Crystal record: Rh3CuIn4 (P4/mmm)

Rh3CuIn4 was derived from Co3CuAl4 (P4/mmm) by replacing Co by Rh, then replacing Al by In.

How was it computed?
Our DFT code relaxed the cell in r2SCAN, with our DFT code's soft PAW datasets, plane waves to 500 eV, Gaussian smearing of 0.1 eV. A copy was also relaxed with the hybrid HSE06 (our DFT code) and PBEsol (our DFT code).

Computing times, on virtual CPUs of a shared AMD EPYC server
Method | k-points | One run
r2SCAN (our DFT code) | 12×12×3 | 64 s on 1 CPU
r2SCAN (VASP) | 12×12×3 | not given
PBEsol (our DFT code) | 12×12×3 | 46 s on 1 CPU
MS1 (VASP) | 12×12×3 | not given
SCAN (VASP) | 12×12×3 | not given
HSE06 (our DFT code) | 10×10×3 | 31 s on 6 CPUs
One run is the wall time to compute the 8-atom cell from scratch, at fixed geometry with those k-points, plus any analysis of its bands, orbitals and charges, which differs between methods.

HSE06 tends to make a metal's bands too wide and its moments too large, so a GGA is often nearer to measurement. The density of states is a broadened average over interpolated bands, and can be 20% or more from the value at the Fermi level itself.

What does the calculation predict?
Formation energy (eV/atom): r2SCAN gives −0.365, HSE06 gives −0.490, PBEsol gives −0.300
Volume per atom (Å³): r2SCAN gives 16.47, HSE06 gives 16.47, PBEsol gives 16.22
Bulk modulus (GPa): HSE06 gives 144, PBEsol gives 152
Density of states at E_F (states/eV per atom): r2SCAN gives 0.37, HSE06 gives 0.24, PBEsol gives 0.40
Shear modulus (GPa): HSE06 gives 54, PBEsol gives 50
Debye temperature from elasticity (K): HSE06 gives 299, PBEsol gives 287

It has no band gap in r2SCAN. It has none in HSE06 either. The machine-learned potential MACE-MPA-0 disagrees on the shear modulus, giving 31 GPa.

What is known of its stability?
At 0 K, r2SCAN finds no imaginary vibration at the zone centre.

Where are the atoms?
data_Rh3CuIn4
_symmetry_space_group_name_H-M 'P4/mmm'
_symmetry_Int_Tables_number 123
_cell_length_a 3.194
_cell_length_b 3.194
_cell_length_c 12.914
_cell_angle_alpha 90
_cell_angle_beta 90
_cell_angle_gamma 90
loop_
_atom_site_label
_atom_site_fract_x
_atom_site_fract_y
_atom_site_fract_z
In1 0.5 0.5 0.1258
In2 0.5 0.5 0.376
Rh1 0 0 0
Rh2 0 0 0.2508
Cu1 0 0 0.5